Co4Au5 (I4/mmm)

This crystal was built from Pd4Au5 (I4/mmm) by replacing Pd by Co.

VASP relaxed the cell in PBEsol, with PBE PAW potentials (Co, Au), a 450 eV cutoff, Gaussian smearing of 0.1 eV. That geometry also served for r2SCAN (VASP). A copy was also relaxed with the machine-learned potential SevenNet-0.

Computing times, on virtual CPUs of a shared Intel Xeon server
Method | k-points | One run
PBEsol (VASP) | 8×8×8 | not given
r2SCAN (VASP) | 8×8×8 | not given
SevenNet-0 | n/a | under 1 s on 1 CPU
PBEsol+DMFT (w2dynamics) | 10×10×10 | 13 min on 8 CPUs
One run is the wall time to compute the 9-atom cell from scratch, at fixed geometry with those k-points, plus any analysis of its bands, orbitals and charges, which differs between methods. DMFT's k-points and times are for primitive cells, which can have fewer atoms, and one run covers its bands and all the iterations of its loop.

The density of states is a broadened average over interpolated bands, and can be 20% or more from the value at the Fermi level itself. Bulk Co4Au5 was computed with parallel spins. At its relaxed geometry under PBEsol, one antiparallel start ends about 315 meV per magnetic atom higher, and no other order was tried.

data_Co4Au5
_symmetry_space_group_name_H-M 'I4/mmm'
_symmetry_Int_Tables_number 139
_cell_length_a 8.66
_cell_length_b 8.66
_cell_length_c 3.449
_cell_angle_alpha 90
_cell_angle_beta 90
_cell_angle_gamma 90
loop_
_atom_site_label
_atom_site_fract_x
_atom_site_fract_y
_atom_site_fract_z
Co1 0.3178 0.3178 0
Au1 0 0 0
Au2 0 0.3193 0

Property | PBEsol | SevenNet-0 | r2SCAN
Formation energy (eV/atom) | 0.212 | 0.263 | n/a
Spin moment per atom (μB) | 0.82 | n/a | 0.86
Volume per atom (Å³) | 14.37 | 15.35 | n/a
Bulk modulus (GPa) | n/a | 112 | n/a
Density of states at E_F (states/eV per atom) | 1.21 | n/a | 0.65

It has no band gap in PBEsol, and the states at the Fermi level are mainly Co d. The force field EAM disagrees on the bulk modulus, giving 178 GPa. Dynamical mean-field theory (PBEsol+DMFT in w2dynamics; U = 7.3 eV and J = 0.88 eV on Co d) describes the paramagnet at 600 K. Such results depend on U and J. The paramagnet is a metal whose quasiparticles are damped, so its mass enhancement is rough. It has a mass enhancement of 8.0 and unscreened d moments of up to 1.7 μB.

At 0 K, SevenNet-0 finds no imaginary vibration in a supercell of 72 atoms. In PBEsol it is unstable against its elements.